Hexagonal Ca2Hg2CSe from first principles

The starting structure is that of CaAgP (P-62m), with Ag replaced by Hg and P replaced by equal parts of C and Se in one ordered arrangement.

How was it computed?
Structure relaxed by PBE in the program VASP. Relaxed separately: the machine-learned potential PET-OMat-S.

Computing times, on virtual CPUs of a shared server
Method | k-points | One run
PBE (VASP) | 5×5×4 | 3 min on 6 CPUs
r2SCAN (VASP) | 5×5×4 | 6.6 min on 8 CPUs
PET-OMat-S | n/a | under 1 s on 1 CPU
One run is the wall time to compute the 18-atom cell from scratch, at fixed geometry with those k-points, plus any analysis of its bands, orbitals and charges, which differs between methods.

A machine-learned potential finds that this structure, once disturbed, distorts and gains at least 179 meV per atom. The density of states is a broadened average over interpolated bands, and can be 20% or more from the value at the Fermi level itself. The formation energy's elemental references include diamond-cubic C.

Where are the atoms?
data_Ca2Hg2CSe
_symmetry_space_group_name_H-M 'P-6'
_symmetry_Int_Tables_number 174
_cell_length_a 7.627
_cell_length_b 7.627
_cell_length_c 8.043
_cell_angle_alpha 90
_cell_angle_beta 90
_cell_angle_gamma 120
loop_
_atom_site_label
_atom_site_fract_x
_atom_site_fract_y
_atom_site_fract_z
C1 0 0 0.3206
C2 0.3333 0.6667 0.5
Ca1 0.0149 0.61 0.2544
Se1 0.3333 0.6667 0
Se2 0.6667 0.3333 0
Se3 0.6667 0.3333 0.5
Hg1 0.2264 0.0059 0
Hg2 0.042 0.2733 0.5

What does the calculation predict?
Property | Method and value
Formation energy (eV/atom) | PBE gives −0.095, PET-OMat-S gives −0.098
Volume per atom (Å³) | PBE gives 22.51, PET-OMat-S gives 22.37
Density of states within 0.4 eV of E_F (states/eV per atom) | PBE gives 0.30

It has no band gap in PBE.

What is known of its stability?
At 0 K, PET-OMat-S finds it unstable, with imaginary vibration at the zone centre (down to 65i cm⁻¹).